Monoclinic Cd4CoO5 from first principles

The starting structure is that of Mg4FeO5 (C2/m), with Fe replaced by Co, and Mg replaced by Cd.

Method
VASP relaxed the atoms and the lattice in PBE+U, with PBE PAW potentials (O, Co, Cd), a 520 eV cutoff, Gaussian smearing of 0.05 eV, U = 3.32 eV on Co d and 7×4×7 k-points along the computed cell's own vectors. r2SCAN was run once at that geometry, with no U, from the same starting spins. The spins are collinear and spin–orbit coupling is left out, so no moment has an orbital part. An atom's moment is the part within a sphere round it, so the atoms' moments needn't add up to the cell's. In a test, such moments on V to Ni lay typically 0.2 to 0.4 μB from measured ordered moments. In a test, a search of spin orders like the one below ended with antiparallel spins for three in four known antiferromagnets, and with parallel ones for seven in eight ferromagnets.

Computing times, on virtual CPUs of a shared Intel Xeon server
Method | k-points | Work | Runs | Total CPU time
PBE+U (VASP) | 7×4×7 | 1 cell of 20 atoms, relaxed | 11 | 27 h
r2SCAN (VASP) | 7×4×7 | 1 cell of 20 atoms, fixed geometry | 1 | 3.6 h
A total includes any relaxation, mostly from another method's geometry, and further runs for band edges, spin states, other properties or references, whose cells and meshes can differ.

The relaxed crystal lies within 0.1 Å of the higher symmetry R-3m. In a test of crystals so near a higher symmetry, about one in twenty had stopped over 1 meV per atom short of its minimum. In a metal, r2SCAN tends to overstate moments. The PBE+U formation energy is against the pure elements, each relaxed by the same method but with no U on Co. It includes the fitted corrections of Wang et al. (2021) that the Materials Project uses: −0.687 eV for each O and −1.638 eV for each Co. In a test on known compounds, such values lay typically 0.05 eV per atom from measured enthalpies, and over 0.18 in one case of ten. It doesn't show whether the crystal is stable against other compounds.

Structure
The crystal is monoclinic (C2/m). Its 20-atom cell in extended XYZ format, in Å:
20
Lattice="2.871 -1.6577 -0.0251 2.8568 4.9483 -0.0227 1.0808 -1.6489 13.5818" pbc="T T T"
O 1.976 -1.653 6.778
O 0.965 -0.003 1.109
O 2.98 -0.001 12.449
O 2.903 -0.005 3.943
O 3.913 -1.657 9.59
O 1.969 1.65 6.78
O 3.829 1.642 1.085
O 5.844 1.645 12.425
O 2.896 3.298 3.944
O 3.906 1.646 9.591
Co 2.867 -0.006 -0.025
Co 2.86 3.297 -0.023
Cd 2.014 -1.652 11.01
Cd 1.931 1.648 2.548
Cd 2.941 -0.004 8.181
Cd 1.004 0 5.376
Cd 4.878 -0.007 10.986
Cd 4.795 3.294 2.524
Cd 5.805 1.642 8.158
Cd 3.868 1.645 5.353

Spin moments in μB, in the same order of atoms:
PBE+U: 0.00 0.02 0.02 0.00 0.00 0.00 −0.02 −0.02 0.00 0.00 2.72 −2.72 −0.01 −0.01 0.00 0.00 0.01 0.01 0.00 0.00
r2SCAN: 0.00 0.03 0.03 0.00 0.00 0.00 −0.03 −0.03 0.00 0.00 2.69 −2.69 −0.01 −0.01 0.00 0.00 0.01 0.01 0.00 0.00

Results
Net spin moment of the 20-atom cell: PBE+U gives 0.00 μB, r2SCAN gives 0.00 μB
Formation energy: PBE+U gives −1.307 eV/atom
Volume: PBE+U gives 12.87 Å³ per atom

In PBE+U the state given has antiparallel spins that cancel, and no gap or one of under 0.1 eV. Its spins started with sizes of 4 μB on Co. The cell was doubled to hold this order. The crystal was first relaxed from a start with parallel spins, and two other patterns of signs were then tried at that geometry. The lower lay 8 meV per atom of Co below the first state, so it was relaxed in its turn and is the one given. The first had parallel spins, with a net moment of 5.95 μB for this cell. So small a difference leaves the true order open. The relaxation kept the symmetry of the atoms and their starting spins. Any distortions of under 0.02 Å were then averaged out.